Crystal record: Ni2Tl3O4 (Fddd)

The starting structure is that of K3Fe2O4 (Fddd), with Fe replaced by Ni, and K replaced by Tl.

VASP relaxed the atoms and the lattice in PBE+U, with PBE PAW potentials (O, Ni_pv, Tl_d), a 520 eV cutoff, Gaussian smearing of 0.05 eV, U = 6.2 eV on Ni d and 4×4×4 k-points along the computed cell's own vectors. r2SCAN was run once at that geometry, with no U, from the same starting spins. The spins are collinear and spin–orbit coupling is left out, so no moment has an orbital part. An atom's moment is the part within a sphere round it, so the atoms' moments needn't add up to the cell's. In a test, such moments on V to Ni lay typically 0.2 to 0.4 μB from measured ordered moments. In a test, a search of spin orders like the one below ended with antiparallel spins for three in four known antiferromagnets, and with parallel ones for seven in eight ferromagnets.

Computing times, on virtual CPUs of a shared Intel Xeon server
Method | k-points | Work | Runs | Total CPU time
PBE+U (VASP) | 4×4×4 | 1 cell of 18 atoms, relaxed | 27 | 24 h
r2SCAN (VASP) | 4×4×4 | 1 cell of 18 atoms, fixed geometry | 1 | 4 h
A total includes any relaxation, mostly from another method's geometry, and further runs for band edges, spin states, other properties or references, whose cells and meshes can differ.

A machine-learned potential finds that the relaxed structure, once disturbed, distorts and gains about 62 meV per atom or more. In a metal, r2SCAN tends to overstate moments. The PBE+U formation energy is against the pure elements, each relaxed by the same method but with no U on Ni. It includes the fitted corrections of Wang et al. (2021) that the Materials Project uses: −0.687 eV for each O and −2.541 eV for each Ni. In a test on known compounds, such values lay typically 0.05 eV per atom from measured enthalpies, and over 0.18 in one case of ten. It doesn't show whether the crystal is stable against other compounds.

Property | Method and value
Net spin moment of the 18-atom cell | PBE+U gives 0.46 μB, r2SCAN gives 1.70 μB
Formation energy | PBE+U gives −0.766 eV/atom
Volume | PBE+U gives 16.42 Å³ per atom

In PBE+U the state given has antiparallel spins that don't cancel, and no gap or one of under 0.1 eV. Its spins started with sizes of 3 μB on Ni. The crystal was first relaxed from a start with parallel spins, and two other patterns of signs were then tried at that geometry. The lower lay 155 meV per atom of Ni below the first state, so it was relaxed in its turn and is the one given. The first had parallel spins, with a net moment of 9.14 μB for this cell. An order that wasn't tried may lie lower. The relaxation kept the symmetry of the atoms and their starting spins. Any distortions of under 0.02 Å were then averaged out. r2SCAN reached another spin state than PBE+U did.

The crystal is orthorhombic (Fddd). Its 18-atom cell in JSON:
{"lattice_angstrom": [[6.1455, 0.0, 0.0], [-3.0727, -5.7229, 0.0], [-3.0727, 0.0, -8.4025]], "species": ["O", "O", "O", "O", "O", "O", "O", "O", "Ni", "Ni", "Ni", "Ni", "Tl", "Tl", "Tl", "Tl", "Tl", "Tl"], "fractional": [[0.875, 0.75, 0.25], [0.3293, 0.6585, 0.0], [0.0793, 0.1585, 0.5], [0.4207, 0.8415, 0.5], [0.6707, 0.3415, 0.0], [0.375, 0.25, 0.25], [0.875, 0.25, 0.75], [0.875, 0.75, 0.75], [0.9475, 0.5, 0.895], [0.1975, 0.0, 0.395], [0.8025, 0.0, 0.605], [0.5525, 0.5, 0.105], [0.3936, 0.0, 0.7871], [0.75, 0.5, 0.5], [0.3564, 0.5, 0.7129], [0.1436, 0.5, 0.2871], [0.0, 0.0, 0.0], [0.6064, 0.0, 0.2129]]}

Spin moments in μB, in the same order of atoms:
PBE+U: 0.05 −0.03 0.09 0.09 −0.03 0.05 0.05 0.05 −1.77 1.78 1.78 −1.77 0.02 0.00 0.02 0.02 0.00 0.02
r2SCAN: 0.19 −0.08 0.30 0.30 −0.08 0.19 0.19 0.19 −1.54 1.68 1.68 −1.54 0.03 0.01 0.04 0.04 0.01 0.03